Relaxed structures: SiC

The amount of N in SiC was varied, by putting it in place of one C atom (site 1 of 4) in cells of 48 and 16 atoms. In each cell the atoms and the lattice relaxed.

N substituting for C (site 1 of 4) in SiC (P63mc), 4.17% N, spin-polarized, relaxed in PBE (VASP):
{"group": "P31m", "cell": {"a": 5.354, "c": 20.202}, "sites": [["C", "1a", 0, 0, 0.7183], ["C", "1a", 0, 0, 0.9693], ["C", "2b", "1/3", "2/3", 0.3436], ["C", "2b", "1/3", "2/3", 0.7185], ["C", "2b", "1/3", "2/3", 0.9692], ["C", "3c", 0, 0.3337, 0.0945], ["C", "3c", 0, 0.3338, 0.5933], ["C", "3c", 0, 0.6667, 0.8441], ["C", "3c", 0, 0.6678, 0.2199], ["C", "3c", 0, 0.6688, 0.4683], ["N", "1a", 0, 0, 0.3439], ["Si", "1a", 0, 0, 0.249], ["Si", "1a", 0, 0, 0.6245], ["Si", "1a", 0, 0, 0.8752], ["Si", "2b", "1/3", "2/3", 0.2497], ["Si", "2b", "1/3", "2/3", 0.6247], ["Si", "2b", "1/3", "2/3", 0.8751], ["Si", "3c", 0, 0.3336, 0.0001], ["Si", "3c", 0, 0.3338, 0.5002], ["Si", "3c", 0, 0.663, 0.3765], ["Si", "3c", 0, 0.6667, 0.7498], ["Si", "3c", 0, 0.6674, 0.1247]]}

N substituting for C (site 1 of 4) in SiC (P63mc), 12.5% N, spin-polarized, relaxed in PBE (VASP):
16
Lattice="3.0937 0 0 -1.5468 2.6792 0 0 0 20.0815" pbc="T T T"
Si 0 0 0.024
C 0 0 1.934
Si 1.547 0.893 2.53
C 1.547 0.893 4.469
Si 0 1.786 4.999
N 0 1.786 6.888
Si 1.547 0.893 7.545
C 1.547 0.893 9.373
Si 0 0 10.009
C 0 0 11.889
Si 0 1.786 12.522
C 0 1.786 14.415
Si 1.547 0.893 15.052
C 1.547 0.893 16.954
Si 0 1.786 17.584
C 0 1.786 19.483
